Computed properties of Zr4RuOs3Fe4Sn4 (P-43m)

Zr4RuOs3Fe4Sn4 was built from ZrRuFeSn (F-43m) by rearranging the Fe and Ru atoms into a pattern of space group P-43m, then replacing 75% of the Ru by Os in an ordered pattern.

How was it computed?
HSE06: hybrid DFT (our DFT code), gave the structure
r2SCAN: meta-GGA DFT (our DFT code), relaxed for itself
PET-OMat-S: machine-learned potential, relaxed for itself
OFR2: meta-GGA DFT (VASP), at the HSE06 geometry

Computing times, on virtual CPUs of a shared AMD EPYC server
Method | k-points | One run
HSE06 (our DFT code) | 5×5×5 | 69 s on 8 CPUs
r2SCAN (our DFT code) | 5×5×5 | 57 s on 1 CPU
OFR2 (VASP) | 5×5×5 | not given
r2SCAN+rVV10 (our DFT code) | 5×5×5 | 46 s on 4 CPUs
HISS (our DFT code) | 3×3×3 | 85 s on 2 CPUs
PET-OMat-S | n/a | under 1 s on 1 CPU
One run is the wall time to compute the 16-atom cell from scratch, at fixed geometry with those k-points, plus any analysis of its bands, orbitals and charges, which differs between methods. Semilocal runs correct the energies, forces and stresses of HISS (our DFT code) for a coarse k-mesh, and a single run's time leaves them out.

The properties listed below are for a state with no moment on Fe. Spin-orbit coupling is left out of the properties listed below, though the crystal holds Os. OFR2 is an orbital-free form of r2SCAN, made for metals, which takes the density's Laplacian in place of the kinetic energy density. OFR2 typically makes a semiconductor's gap 1.0 eV too narrow. The density of states is a broadened average over interpolated bands, and can be 20% or more from the value at the Fermi level itself.

Where are the atoms?
The crystal is cubic, P-43m (No. 215), with a = 6.329 Å. Its sites are Fe 3c (0, 1/2, 1/2), 1b (1/2, 1/2, 1/2); Ru 1a (0, 0, 0); Zr 4e (0.255, 0.255, 0.255); Os 3d (0, 0, 1/2); Sn 4e (0.253, 0.253, 0.747).

What does the calculation predict?
Property | Method and value
Band gap (eV) | HSE06 gives 1.23, r2SCAN gives 0.16, OFR2 gives 0.00
Formation energy (eV/atom) | HSE06 gives −0.192, r2SCAN gives −0.196, PET-OMat-S gives −0.262
Volume per atom (Å³) | HSE06 gives 15.84, r2SCAN gives 15.98, PET-OMat-S gives 16.26
Bulk modulus (GPa) | PET-OMat-S gives 175
Density of states within 0.4 eV of E_F (states/eV per atom) | OFR2 gives 0.31

The hybrid HISS in our DFT code disagrees on the band gap, giving 1.79 eV.

What is known of its stability?
At 0 K, PET-OMat-S finds no imaginary vibration at the zone centre. Its HSE06 energy of mixing from ZrRuFeSn and ZrOsFeSn in the P-43m structure is −5 meV/atom.